Relaxed structures: Ga4SeS3

One point defect at a time was put into strained Ga4SeS3: S vacancy (site 1 of 3); S vacancy (site 2 of 3); Ga-on-Se antisite. The perfect cell has 32 atoms. Its lattice was held, and the atoms relaxed.

Ga4SeS3 (P3m1), under -0.8% of biaxial strain in the (0001) plane, relaxed in rev-vdW-DF2 (VASP):
{"group": "P3m1", "cell": {"a": 3.62, "c": 15.736}, "sites": [["Ga", "1a", 0, 0, 0.1775], ["Ga", "1a", 0, 0, 0.333], ["Ga", "1b", "1/3", "2/3", 0.6694], ["Ga", "1b", "1/3", "2/3", 0.8253], ["S", "1a", 0, 0, 0.6007], ["S", "1a", 0, 0, 0.8943], ["S", "1b", "1/3", "2/3", 0.402], ["Se", "1b", "1/3", "2/3", 0.0978]]}

A neutral S vacancy (site 1 of 3) in Ga4SeS3 (P3m1), under -0.8% of biaxial strain in the (0001) plane, 32-atom cell, relaxed in rev-vdW-DF2 (VASP):
{"group": "P3m1", "cell": {"a": 7.24, "c": 15.736}, "sites": [["Ga", "1b", "1/3", "2/3", 0.1782], ["Ga", "1b", "1/3", "2/3", 0.3337], ["Ga", "1c", "2/3", "1/3", 0.6657], ["Ga", "1c", "2/3", "1/3", 0.8213], ["Ga", "3d", 0.1687, 0.3375, 0.8243], ["Ga", "3d", 0.1789, 0.3579, 0.6663], ["Ga", "3d", 0.3328, 0.1664, 0.1794], ["Ga", "3d", 0.3331, 0.1666, 0.3352], ["S", "1b", "1/3", "2/3", 0.8967], ["S", "1c", "2/3", "1/3", 0.4037], ["S", "3d", 0.1674, 0.3348, 0.404], ["S", "3d", 0.331, 0.1655, 0.6006], ["S", "3d", 0.3343, 0.1672, 0.8915], ["Se", "1c", "2/3", "1/3", 0.0999], ["Se", "3d", 0.1663, 0.3325, 0.0991]]}

A neutral S vacancy (site 2 of 3) in Ga4SeS3 (P3m1), under -0.8% of biaxial strain in the (0001) plane, 32-atom cell, relaxed in rev-vdW-DF2 (VASP):
{"group": "P3m1", "cell": {"a": 7.24, "c": 15.736}, "sites": [["Ga", "1b", "1/3", "2/3", 0.1765], ["Ga", "1b", "1/3", "2/3", 0.332], ["Ga", "1c", "2/3", "1/3", 0.6736], ["Ga", "1c", "2/3", "1/3", 0.8292], ["Ga", "3d", 0.1688, 0.3375, 0.6705], ["Ga", "3d", 0.1791, 0.3582, 0.8286], ["Ga", "3d", 0.3329, 0.1665, 0.331], ["Ga", "3d", 0.3333, 0.1666, 0.1752], ["S", "1b", "1/3", "2/3", 0.5983], ["S", "1c", "2/3", "1/3", 0.3997], ["S", "3d", 0.1663, 0.3327, 0.4004], ["S", "3d", 0.3309, 0.1655, 0.8945], ["S", "3d", 0.3344, 0.1672, 0.6036], ["Se", "1c", "2/3", "1/3", 0.0958], ["Se", "3d", 0.1673, 0.3347, 0.0957]]}

A neutral Ga-on-Se antisite in Ga4SeS3 (P3m1), under -0.8% of biaxial strain in the (0001) plane, 32-atom cell, spin-polarized, relaxed in rev-vdW-DF2 (VASP):
{"group": "P3m1", "cell": {"a": 7.24, "c": 15.736}, "sites": [["Ga", "1a", 0, 0, 0.0455], ["Ga", "1a", 0, 0, 0.6649], ["Ga", "1a", 0, 0, 0.82], ["Ga", "1c", "2/3", "1/3", 0.1815], ["Ga", "1c", "2/3", "1/3", 0.3378], ["Ga", "3d", 0.1541, 0.3081, 0.1848], ["Ga", "3d", 0.1679, 0.3359, 0.3409], ["Ga", "3d", 0.5007, 0.0015, 0.6667], ["Ga", "3d", 0.5013, 0.0026, 0.8222], ["S", "1a", 0, 0, 0.409], ["S", "1c", "2/3", "1/3", 0.5978], ["S", "1c", "2/3", "1/3", 0.8932], ["S", "3d", 0.1667, 0.3333, 0.8903], ["S", "3d", 0.1673, 0.3346, 0.5986], ["S", "3d", 0.5018, 0.0037, 0.4094], ["Se", "3d", 0.0038, 0.5019, 0.1039]]}
